Relaxed structures: Ta2V3Mn

One point defect at a time was put into Ta2V3Mn: V vacancy; Ta vacancy; Mn-on-Ta antisite. The perfect cell has 24 atoms. Its lattice was held, and the atoms relaxed.

A neutral V vacancy in Ta2V3Mn (R-3m), 24-atom cell, relaxed in PBEsol (doubtful: the result may have an error that comes from the set-up or the analysis):
{"group": "C2/m", "cell": {"a": 9.79, "b": 9.942, "c": 6.977, "beta": 91.26}, "sites": [["Mn", "4h", 0, 0.2521, 0.5], ["Mn", "4i", 0.2461, 0.5, 0.0051], ["Ta", "4i", 0.1277, 0, 0.3732], ["Ta", "4i", 0.1278, 0.5, 0.3822], ["Ta", "8j", 0.1288, 0.2456, 0.1297], ["V", "2a", 0, 0, 0], ["V", "4f", 0.25, 0.25, 0.5], ["V", "8j", 0.1203, 0.3795, 0.7664], ["V", "8j", 0.1242, 0.1269, 0.7497]]}

A neutral Ta vacancy in Ta2V3Mn (R-3m), 24-atom cell, relaxed in PBEsol:
{"group": "R3m", "cell": {"a": 9.942, "c": 11.897}, "sites": [["Mn", "3a", 0, 0, 0.0032], ["Mn", "9b", 0.1691, 0.3382, 0.3319], ["Ta", "3a", 0, 0, 0.6293], ["Ta", "9b", 0.0039, 0.5019, 0.6251], ["Ta", "9b", 0.1673, 0.3346, 0.7084], ["V", "9b", 0.0847, 0.1695, 0.1726], ["V", "9b", 0.1674, 0.0837, 0.8339], ["V", "18c", 0.0009, 0.2485, 0.4963]]}

A neutral Mn-on-Ta antisite in Ta2V3Mn (R-3m), 24-atom cell, spin-polarized, relaxed in PBEsol:
{"group": "R3m", "cell": {"a": 9.942, "c": 11.897}, "sites": [["Mn", "3a", 0, 0, 0.0007], ["Mn", "3a", 0, 0, 0.3744], ["Mn", "9b", 0.1667, 0.3334, 0.3329], ["Ta", "3a", 0, 0, 0.6262], ["Ta", "9b", 0.167, 0.334, 0.7078], ["Ta", "9b", 0.1675, 0.335, 0.9594], ["V", "9b", 0.0834, 0.1669, 0.1688], ["V", "9b", 0.1676, 0.0838, 0.8333], ["V", "18c", 0.0852, 0.4183, 0.1653]]}
